Relaxed structures: BaSi2

One point defect at a time was put into BaSi2: Si vacancy; Si interstitial; Ba interstitial. The perfect cell has 54 atoms. Its lattice was held, and the atoms relaxed.

A neutral Si vacancy in BaSi2 (P-3m1), 54-atom cell, relaxed in r2SCAN:
{"group": "R3m", "cell": {"a": 12.172, "c": 32.267}, "sites": [["Ba", "9b", 0.1069, 0.5534, 0.2202], ["Ba", "9b", 0.1085, 0.5542, 0.0562], ["Ba", "9b", 0.1097, 0.2195, 0.7245], ["Ba", "9b", 0.1097, 0.5549, 0.7238], ["Ba", "9b", 0.1106, 0.5553, 0.8891], ["Ba", "9b", 0.1109, 0.2218, 0.8877], ["Si", "3a", 0, 0, 0.1294], ["Si", "3a", 0, 0, 0.2947], ["Si", "3a", 0, 0, 0.4628], ["Si", "3a", 0, 0, 0.6262], ["Si", "3a", 0, 0, 0.962], ["Si", "9b", 0.2131, 0.1065, 0.8081], ["Si", "9b", 0.221, 0.1105, 0.6495], ["Si", "9b", 0.2215, 0.4431, 0.1476], ["Si", "9b", 0.2217, 0.4434, 0.8145], ["Si", "9b", 0.2219, 0.4438, 0.6507], ["Si", "9b", 0.2222, 0.4444, 0.9834], ["Si", "18c", 0.0005, 0.3334, 0.6284], ["Si", "18c", 0.0017, 0.3376, 0.1323]]}

A neutral Si vacancy in BaSi2 (P-3m1), 54-atom cell, relaxed in PBE:
{"group": "R3m", "cell": {"a": 12.213, "c": 32.052}, "sites": [["Ba", "9b", 0.2202, 0.4403, 0.1132], ["Ba", "9b", 0.2204, 0.1102, 0.2759], ["Ba", "9b", 0.221, 0.442, 0.2771], ["Ba", "9b", 0.2214, 0.4429, 0.6094], ["Ba", "9b", 0.222, 0.444, 0.4444], ["Ba", "9b", 0.2221, 0.4442, 0.7785], ["Si", "3a", 0, 0, 0.0381], ["Si", "3a", 0, 0, 0.374], ["Si", "3a", 0, 0, 0.5373], ["Si", "3a", 0, 0, 0.7054], ["Si", "3a", 0, 0, 0.8704], ["Si", "9b", 0.1047, 0.2093, 0.1922], ["Si", "9b", 0.1097, 0.5549, 0.5191], ["Si", "9b", 0.1098, 0.5549, 0.1861], ["Si", "9b", 0.1104, 0.2209, 0.3505], ["Si", "9b", 0.1107, 0.5553, 0.6826], ["Si", "9b", 0.1111, 0.5556, 0.35], ["Si", "18c", 0.0005, 0.3334, 0.0382], ["Si", "18c", 0.0044, 0.3342, 0.2006]]}

A neutral Si interstitial in BaSi2 (P-3m1), 54-atom cell, relaxed in r2SCAN:
{"group": "R3m", "cell": {"a": 12.172, "c": 32.267}, "sites": [["Ba", "9b", 0.2137, 0.4275, 0.6046], ["Ba", "9b", 0.2159, 0.4318, 0.7814], ["Ba", "9b", 0.2199, 0.4397, 0.9439], ["Ba", "9b", 0.2213, 0.4427, 0.2766], ["Ba", "9b", 0.2218, 0.4436, 0.4435], ["Ba", "9b", 0.2219, 0.4439, 0.1102], ["Si", "3a", 0, 0, 0.0596], ["Si", "3a", 0, 0, 0.2071], ["Si", "3a", 0, 0, 0.3716], ["Si", "3a", 0, 0, 0.5376], ["Si", "3a", 0, 0, 0.7053], ["Si", "3a", 0, 0, 0.8713], ["Si", "3a", 0, 0, 0.9882], ["Si", "9b", 0.1037, 0.2074, 0.0236], ["Si", "9b", 0.1094, 0.2188, 0.8507], ["Si", "9b", 0.1099, 0.2198, 0.183], ["Si", "9b", 0.1101, 0.2202, 0.6828], ["Si", "9b", 0.1106, 0.2211, 0.5153], ["Si", "9b", 0.1107, 0.2214, 0.3491], ["Si", "18c", 0.0004, 0.3352, 0.8694], ["Si", "18c", 0.0016, 0.3339, 0.702]]}

A neutral Si interstitial in BaSi2 (P-3m1), 54-atom cell, relaxed in PBE:
{"group": "R3m", "cell": {"a": 12.213, "c": 32.052}, "sites": [["Ba", "9b", 0.0932, 0.5466, 0.0619], ["Ba", "9b", 0.098, 0.549, 0.8852], ["Ba", "9b", 0.1063, 0.5532, 0.7228], ["Ba", "9b", 0.1094, 0.5547, 0.3902], ["Ba", "9b", 0.1101, 0.555, 0.2231], ["Ba", "9b", 0.1107, 0.5553, 0.5564], ["Si", "3a", 0, 0, 0.1261], ["Si", "3a", 0, 0, 0.2733], ["Si", "3a", 0, 0, 0.346], ["Si", "3a", 0, 0, 0.4611], ["Si", "3a", 0, 0, 0.6279], ["Si", "3a", 0, 0, 0.7959], ["Si", "3a", 0, 0, 0.9616], ["Si", "9b", 0.2074, 0.1037, 0.31], ["Si", "9b", 0.2185, 0.1092, 0.4825], ["Si", "9b", 0.2195, 0.1098, 0.1505], ["Si", "9b", 0.22, 0.11, 0.6506], ["Si", "9b", 0.2212, 0.1106, 0.8181], ["Si", "9b", 0.2214, 0.1107, 0.9844], ["Si", "18c", 0.0005, 0.3348, 0.9646], ["Si", "18c", 0.002, 0.3338, 0.7973]]}

A neutral Ba interstitial in BaSi2 (P-3m1), 54-atom cell, relaxed in r2SCAN:
{"group": "R3m", "cell": {"a": 12.172, "c": 32.267}, "sites": [["Ba", "3a", 0, 0, 0.9438], ["Ba", "9b", 0.1907, 0.3813, 0.6098], ["Ba", "9b", 0.218, 0.436, 0.781], ["Ba", "9b", 0.2187, 0.4374, 0.4443], ["Ba", "9b", 0.2196, 0.4393, 0.9447], ["Ba", "9b", 0.22, 0.44, 0.2777], ["Ba", "9b", 0.2211, 0.4423, 0.1101], ["Si", "3a", 0, 0, 0.0464], ["Si", "3a", 0, 0, 0.2072], ["Si", "3a", 0, 0, 0.3724], ["Si", "3a", 0, 0, 0.5404], ["Si", "3a", 0, 0, 0.7109], ["Si", "3a", 0, 0, 0.8434], ["Si", "9b", 0.1072, 0.2145, 0.0171], ["Si", "9b", 0.1073, 0.2145, 0.688], ["Si", "9b", 0.1081, 0.2161, 0.8663], ["Si", "9b", 0.1081, 0.2162, 0.5166], ["Si", "9b", 0.1092, 0.2184, 0.1836], ["Si", "9b", 0.1105, 0.2211, 0.3505], ["Si", "18c", 0.0002, 0.333, 0.0374], ["Si", "18c", 0.0039, 0.3345, 0.2007]]}

A neutral Ba interstitial in BaSi2 (P-3m1), 54-atom cell, relaxed in PBE:
{"group": "R3m", "cell": {"a": 12.213, "c": 32.052}, "sites": [["Ba", "3a", 0, 0, 0.3895], ["Ba", "9b", 0.0484, 0.5242, 0.0567], ["Ba", "9b", 0.1025, 0.5512, 0.8855], ["Ba", "9b", 0.1033, 0.5516, 0.2224], ["Ba", "9b", 0.1054, 0.5527, 0.7219], ["Ba", "9b", 0.1058, 0.5529, 0.3893], ["Ba", "9b", 0.1085, 0.5543, 0.5567], ["Si", "3a", 0, 0, 0.1256], ["Si", "3a", 0, 0, 0.2863], ["Si", "3a", 0, 0, 0.4905], ["Si", "3a", 0, 0, 0.6222], ["Si", "3a", 0, 0, 0.7928], ["Si", "3a", 0, 0, 0.9607], ["Si", "9b", 0.214, 0.107, 0.3162], ["Si", "9b", 0.2143, 0.1071, 0.645], ["Si", "9b", 0.2154, 0.1077, 0.4663], ["Si", "9b", 0.2158, 0.1079, 0.8167], ["Si", "9b", 0.2182, 0.1091, 0.1494], ["Si", "9b", 0.221, 0.1105, 0.9828], ["Si", "18c", 0.0007, 0.3338, 0.9628], ["Si", "18c", 0.0013, 0.3369, 0.4665]]}
